Relaxed structures: NbZr3O8

One point defect at a time was put into NbZr3O8: O vacancy (site 2 of 6); O vacancy (site 3 of 6); Zr vacancy (site 1 of 2). The perfect cell has 24 atoms. Its lattice was held, and the atoms relaxed.

A neutral O vacancy (site 2 of 6) in NbZr3O8 (Pmm2), 24-atom cell, relaxed in PBE:
23
Lattice="-3.6089 0 -5.2454 3.6089 0 -5.2454 0 -7.2132 0" pbc="T T T"
Zr 0 -5.412 -10.464
Zr 0 -1.801 -10.464
O 0 -3.607 -8.798
O 0 0 -8.847
Nb -1.79 -3.607 -7.85
Nb 1.79 -3.607 -7.85
O -1.734 -5.408 -6.868
O 1.734 -5.408 -6.868
O -1.734 -1.805 -6.868
O 1.734 -1.805 -6.868
O 0 -3.607 -6.229
Zr 0 -5.478 -5.312
Zr 0 -1.735 -5.312
O -1.804 -5.382 -4.228
O 1.804 -5.382 -4.228
O -1.804 -1.831 -4.228
O 1.804 -1.831 -4.228
O 0 0 -3.787
O 0 -3.607 -3.44
Zr -1.777 0 -2.661
Zr 1.777 0 -2.661
O 0 0 -1.07
O 0 -3.607 -0.957

A neutral O vacancy (site 3 of 6) in NbZr3O8 (Pmm2), 24-atom cell, relaxed in PBE:
23
Lattice="-3.6089 0 -5.2454 3.6089 0 -5.2454 0 -7.2132 0" pbc="T T T"
O -0.033 -0.052 -8.927
O -0.001 -3.71 -8.774
Nb 1.804 -3.333 -7.686
O 1.804 -5.396 -6.896
O -1.804 -5.259 -6.89
O -1.804 -1.892 -6.865
O -0.002 -7.205 -6.329
O 0.292 -3.541 -6.169
Zr 0.022 -5.393 -5.265
Zr 3.587 -5.393 -5.265
Zr -3.595 -1.748 -5.243
Zr -0.014 -1.748 -5.243
O -1.804 -5.622 -4.362
O 1.804 -1.842 -4.275
O 1.804 -5.463 -4.204
O -1.804 -1.918 -4.112
O 0.033 -0.052 -3.682
O 0.001 -3.71 -3.529
Nb 1.804 -3.576 -2.766
Zr -1.804 -7.17 -2.646
Zr 1.804 -7.165 -2.638
O 0.002 -7.205 -1.083
O -0.292 -3.541 -0.924

A neutral Zr vacancy (site 1 of 2) in NbZr3O8 (Pmm2), 24-atom cell, relaxed in PBE:
23
Lattice="-3.6089 0 -5.2454 3.6089 0 -5.2454 0 -7.2132 0" pbc="T T T"
Zr 0 -5.523 -10.429
O 0 -7.061 -8.956
O 0 -3.805 -8.833
Nb -1.633 -3.409 -7.842
Nb 1.633 -3.409 -7.842
O -1.58 -1.701 -7.002
O 1.58 -1.701 -7.002
O -1.672 -5.25 -6.86
O 1.672 -5.25 -6.86
O 0 -7.099 -6.405
O 0 -3.537 -6.34
Zr 0 -5.411 -5.379
Zr 0 -1.688 -5.367
O -1.703 -5.388 -4.213
O 1.703 -5.388 -4.213
O -1.428 -2.499 -4.16
O 1.428 -2.499 -4.16
O 0 -0.129 -3.842
Zr -1.758 -6.995 -2.658
Zr 1.758 -6.995 -2.658
O 0 -3.917 -2.484
O 0 -6.951 -1.327
O 0 -3.582 -1.051
